TaMoCAs (P3m1)

This crystal was modelled from TaMoCN (P3m1; itself made from TaN by substitution) by replacing N by As.

How was it computed?
The geometry is from PBEsol (420 eV cutoff) under symmetry constraints. Values from the machine-learned potential SevenNet-l3i5 follow a separate relaxation.

Computing times, on virtual CPUs of a shared Intel Xeon (Granite Rapids) server
Method | k-points | One run
PBEsol | 13×13×6 | 46 s on 1 CPU
r2SCAN | 13×13×6 | 27 s on 1 CPU
SevenNet-l3i5 | n/a | under 1 s on 1 CPU
One run is the wall time to compute the 4-atom cell from scratch, at fixed geometry with those k-points, plus any analysis of its bands, orbitals and charges, which differs between methods.

The formation energy's elemental references include diamond-cubic C. The plasma energy is the unscreened one, from the bands' slopes on the Fermi surface, which was sampled on a fine grid of its own, and not on the k-mesh. It is not the plasmon's energy, which is shifted by transitions between bands. Among metals that have been measured, Drude fits to optical data mostly come within 10% of such values for simple and noble metals. They are up to about 40% lower for transition metals and their compounds, and lower still for strongly correlated ones. The mean over directions is a root mean square. Spin-orbit coupling can matter with Ta: in tests on metals with 5d elements, it lowered the plasma energy by 5% typically and 17% at most. The resistivity is only the part that phonons cause in a perfect, ordered crystal, by the Boltzmann equation with harmonic phonons and no thermal expansion. In tests, half of 39 compounds measured 1.2 to 2 times PBEsol's, in part from their defects. A third measured more, carbides often several times as much, and a few somewhat less. Spin-orbit coupling is left out, and can matter with Ta: in tests with Ta, W, Re, Ir and Pt, leaving it out put the resistivity 4 to 36% low. The mean over directions is the inverse of the mean conductivity, and is near a polycrystal's value.

Where are the atoms?
Trigonal, P3m1 (No. 156), with a = 3.057 Å, c = 6.585 Å
C 1a (0, 0, 0.744)
As 1c (2/3, 1/3, 0.259)
Mo 1b (1/3, 2/3, 0.539)
Ta 1b (1/3, 2/3, 0.958)

What is known of its stability?
At 0 K, PBEsol finds no imaginary vibration in a supercell of 72 atoms.

What does the calculation predict?
Property | Method and value
Formation energy (eV/atom) | PBEsol gives −0.222, SevenNet-l3i5 gives −0.181
Volume per atom (Å³) | PBEsol gives 13.33, SevenNet-l3i5 gives 13.78
Resistivity from phonons at 300 K (mean over directions), in μΩ cm | PBEsol gives 55.6
Drude plasma energy (mean over directions), in eV | PBEsol gives 3.00

It has no band gap in PBEsol, and the states at the Fermi level are mainly Mo d and Ta d. r2SCAN in a DFT program disagrees on the resistivity from phonons at 300 K (mean over directions), giving 75.8 μΩ cm.